Relaxed structures: Ga6TeSe2S3

In Ga6TeSe2S3, one Ga atom in 18 (site 3 of 6) was replaced by Zn, Cd or Hg. All runs used one cell of 36 atoms, in which the atoms and the lattice relaxed.

Zn substituting for Ga (site 3 of 6) in Ga6TeSe2S3 (P3m1), 1 in 18, relaxed in r2SCAN+D3(BJ) (VASP):
{"group": "P31m", "cell": {"a": 6.457, "c": 23.528}, "sites": [["Ga", "1a", 0, 0, 0.2861], ["Ga", "2b", "1/3", "2/3", 0.2822], ["Ga", "2b", "1/3", "2/3", 0.3859], ["Ga", "3c", 0, 0.3335, 0.0608], ["Ga", "3c", 0, 0.3335, 0.9571], ["Ga", "3c", 0, 0.6666, 0.7076], ["Ga", "3c", 0, 0.6667, 0.6048], ["S", "1a", 0, 0, 0.1025], ["S", "1a", 0, 0, 0.9143], ["S", "2b", "1/3", "2/3", 0.1027], ["S", "2b", "1/3", "2/3", 0.9142], ["S", "3c", 0, 0.6591, 0.4258], ["Se", "3c", 0, 0.3332, 0.5558], ["Se", "3c", 0, 0.6678, 0.2336], ["Te", "3c", 0, 0.3333, 0.769], ["Zn", "1a", 0, 0, 0.3897]]}

Zn substituting for Ga (site 3 of 6) in Ga6TeSe2S3 (P3m1), 1 in 18, relaxed in rev-vdW-DF2 (VASP):
{"group": "P31m", "cell": {"a": 6.511, "c": 23.472}, "sites": [["Ga", "1a", 0, 0, 0.2861], ["Ga", "2b", "1/3", "2/3", 0.2811], ["Ga", "2b", "1/3", "2/3", 0.3859], ["Ga", "3c", 0, 0.3335, 0.9564], ["Ga", "3c", 0, 0.3335, 0.0612], ["Ga", "3c", 0, 0.6665, 0.7085], ["Ga", "3c", 0, 0.6667, 0.6045], ["S", "1a", 0, 0, 0.1039], ["S", "1a", 0, 0, 0.9126], ["S", "2b", "1/3", "2/3", 0.1042], ["S", "2b", "1/3", "2/3", 0.9125], ["S", "3c", 0, 0.6585, 0.4272], ["Se", "3c", 0, 0.3332, 0.5542], ["Se", "3c", 0, 0.6685, 0.2316], ["Te", "3c", 0, 0.3332, 0.7713], ["Zn", "1a", 0, 0, 0.3908]]}

Cd substituting for Ga (site 3 of 6) in Ga6TeSe2S3 (P3m1), 1 in 18, relaxed in r2SCAN+D3(BJ) (VASP):
{"group": "P31m", "cell": {"a": 6.491, "c": 23.584}, "sites": [["Cd", "1a", 0, 0, 0.3888], ["Ga", "1a", 0, 0, 0.2794], ["Ga", "2b", "1/3", "2/3", 0.2816], ["Ga", "2b", "1/3", "2/3", 0.3853], ["Ga", "3c", 0, 0.3335, 0.9568], ["Ga", "3c", 0, 0.3335, 0.0602], ["Ga", "3c", 0, 0.6664, 0.7088], ["Ga", "3c", 0, 0.6666, 0.6061], ["S", "1a", 0, 0, 0.1015], ["S", "1a", 0, 0, 0.9145], ["S", "2b", "1/3", "2/3", 0.1017], ["S", "2b", "1/3", "2/3", 0.9144], ["S", "3c", 0, 0.636, 0.4279], ["Se", "3c", 0, 0.3329, 0.5576], ["Se", "3c", 0, 0.6628, 0.2315], ["Te", "3c", 0, 0.3331, 0.7696]]}

Cd substituting for Ga (site 3 of 6) in Ga6TeSe2S3 (P3m1), 1 in 18, relaxed in rev-vdW-DF2 (VASP):
{"group": "P31m", "cell": {"a": 6.543, "c": 23.54}, "sites": [["Cd", "1a", 0, 0, 0.3896], ["Ga", "1a", 0, 0, 0.2795], ["Ga", "2b", "1/3", "2/3", 0.2808], ["Ga", "2b", "1/3", "2/3", 0.3857], ["Ga", "3c", 0, 0.3335, 0.9559], ["Ga", "3c", 0, 0.3335, 0.0604], ["Ga", "3c", 0, 0.6663, 0.7097], ["Ga", "3c", 0, 0.6667, 0.606], ["S", "1a", 0, 0, 0.1027], ["S", "1a", 0, 0, 0.9126], ["S", "2b", "1/3", "2/3", 0.1029], ["S", "2b", "1/3", "2/3", 0.9125], ["S", "3c", 0, 0.6364, 0.4294], ["Se", "3c", 0, 0.3329, 0.5562], ["Se", "3c", 0, 0.663, 0.2296], ["Te", "3c", 0, 0.3331, 0.772]]}

Hg substituting for Ga (site 3 of 6) in Ga6TeSe2S3 (P3m1), 1 in 18, relaxed in r2SCAN+D3(BJ) (VASP):
{"group": "P31m", "cell": {"a": 6.489, "c": 23.595}, "sites": [["Ga", "1a", 0, 0, 0.2761], ["Ga", "2b", "1/3", "2/3", 0.2845], ["Ga", "2b", "1/3", "2/3", 0.3886], ["Ga", "3c", 0, 0.3333, 0.956], ["Ga", "3c", 0, 0.3334, 0.0594], ["Ga", "3c", 0, 0.6664, 0.7086], ["Ga", "3c", 0, 0.6666, 0.606], ["Hg", "1a", 0, 0, 0.3815], ["S", "1a", 0, 0, 0.1009], ["S", "1a", 0, 0, 0.9137], ["S", "2b", "1/3", "2/3", 0.1009], ["S", "2b", "1/3", "2/3", 0.9137], ["S", "3c", 0, 0.6394, 0.4299], ["Se", "3c", 0, 0.333, 0.5575], ["Se", "3c", 0, 0.659, 0.2326], ["Te", "3c", 0, 0.3332, 0.7695]]}

Hg substituting for Ga (site 3 of 6) in Ga6TeSe2S3 (P3m1), 1 in 18, relaxed in rev-vdW-DF2 (VASP):
{"group": "P31m", "cell": {"a": 6.544, "c": 23.55}, "sites": [["Ga", "1a", 0, 0, 0.2751], ["Ga", "2b", "1/3", "2/3", 0.2836], ["Ga", "2b", "1/3", "2/3", 0.3887], ["Ga", "3c", 0, 0.3333, 0.9558], ["Ga", "3c", 0, 0.3335, 0.0603], ["Ga", "3c", 0, 0.6663, 0.7093], ["Ga", "3c", 0, 0.6667, 0.6056], ["Hg", "1a", 0, 0, 0.3818], ["S", "1a", 0, 0, 0.1027], ["S", "1a", 0, 0, 0.9125], ["S", "2b", "1/3", "2/3", 0.1027], ["S", "2b", "1/3", "2/3", 0.9125], ["S", "3c", 0, 0.6394, 0.431], ["Se", "3c", 0, 0.3331, 0.5558], ["Se", "3c", 0, 0.6586, 0.2304], ["Te", "3c", 0, 0.3331, 0.7715]]}
